Crystal record: LuMn6GaGe5 (P6mm)

The starting structure is Materials Project mp-1222359.

VASP relaxed the atoms and the lattice in PBE, with PBE PAW potentials (Mn_pv, Ga_d, Ge_d, Lu_3), a 520 eV cutoff, Gaussian smearing of 0.1 eV and 6×6×3 k-points along the computed cell's own vectors. The spins are collinear and spin–orbit coupling is left out, so no moment has an orbital part. An atom's moment is the part within a sphere round it, so the atoms' moments needn't add up to the cell's. In a test, such moments on V to Ni lay typically 0.2 to 0.4 μB from measured ordered moments. In a test, a search of spin orders like the one below ended with antiparallel spins for three in four known antiferromagnets, and with parallel ones for seven in eight ferromagnets.

Computing times, on virtual CPUs of a shared server
Method | k-points | Work | Runs | Total CPU time
PBE (VASP) | 6×6×3 | 1 cell of 13 atoms, relaxed | 5 | 4.3 h
A total includes any relaxation, mostly from another method's geometry, and further runs for band edges, spin states, other properties or references, whose cells and meshes can differ.

The PBE formation energy is against the pure elements, each relaxed by the same method, and has no fitted corrections. In a test on known compounds, such values lay typically 0.05 eV per atom from measured enthalpies, and over 0.18 in one case of ten. It doesn't show whether the crystal is stable against other compounds.

The crystal is hexagonal (P6mm). Its 13-atom cell in POSCAR format:
LuMn6GaGe5
1.0
5.1556 0 0
-2.5778 4.4649 0
0 0 8.1317
Mn Ga Ge Lu
6 1 5 1
Direct
0 0.5 0.7502
0.5 0.5 0.7502
0.5 0 0.7502
0 0.5 0.2475
0.5 0.5 0.2475
0.5 0 0.2475
0 0 0.3465
0.6667 0.3333 0.9998
0.3333 0.6667 0.9998
0.6667 0.3333 0.4968
0.3333 0.6667 0.4968
0 0 0.6627
0 0 0.0046

Spin moments in μB, in the same order of atoms:
PBE: 2.07 2.07 2.07 2.00 2.00 2.00 −0.09 −0.10 −0.10 −0.10 −0.10 −0.10 −0.27

Net spin moment of the 13-atom cell: PBE gives 11.32 μB
Formation energy: PBE gives −0.282 eV/atom
Volume: PBE gives 14.40 Å³ per atom

In PBE the state given has parallel spins, and no gap or one of under 0.1 eV. Its spins started with sizes of 4 μB on Mn. The crystal was first relaxed from a start with parallel spins, and two other patterns of signs were then tried at that geometry. The first state is the one given. The nearest other had antiparallel spins that cancel, and lay 25 meV per atom of Mn above it. An order that wasn't tried may lie lower. The relaxation kept the symmetry of the atoms and their starting spins. Any distortions of under 0.02 Å were then averaged out.